Computed properties of Mg2ReB6 (P6/mmm)

This crystal was built from Mg2WB6 (P6/mmm; itself made from MgB2 by substitution) by replacing W by Re.

Structure relaxed by PBEsol in the program GPAW. Relaxed separately: the machine-learned potential PET-OMat-S.

Computing times, on virtual CPUs of a shared server
Method | k-points | One run
PBEsol (GPAW) | 13×13×3 | 2.8 min on 2 CPUs
r2SCAN (Quantum ESPRESSO) | 13×13×3 | not given
PET-OMat-S | n/a | under 1 s on 1 CPU
One run is the wall time to compute the 9-atom cell from scratch, at fixed geometry with those k-points, plus any analysis of its bands, orbitals and charges, which differs between methods.

The density of states is a broadened average over interpolated bands, and can be 20% or more from the value at the Fermi level itself.

The crystal is hexagonal (P6/mmm). Its primitive cell in extended XYZ format, in Å:
9
Lattice="3.0026 0 0 -1.5013 2.6004 0 0 0 10.4421" pbc="T T T"
B 0 1.734 8.767
B 1.501 0.867 8.767
B 0 1.734 1.675
B 1.501 0.867 1.675
B 0 1.734 5.221
B 1.501 0.867 5.221
Mg 0 0 6.939
Mg 0 0 3.503
Re 0 0 0

Method | Formation energy (eV/atom) | Volume per atom (Å³) | Bulk modulus (GPa) | Density of states at E_F (states/eV per atom)
PBEsol | −0.092 | 9.06 | n/a | 0.31
PET-OMat-S | −0.078 | 9.19 | 184 | n/a

It has no band gap in PBEsol, and the states at the Fermi level are mainly Re d and B p. With 17×17×4 k-points in place of 13×13×3, PBEsol gives a density of states at E_F of 0.34 states/eV per atom.

At 0 K, PET-OMat-S finds no imaginary vibration in a supercell of 36 atoms.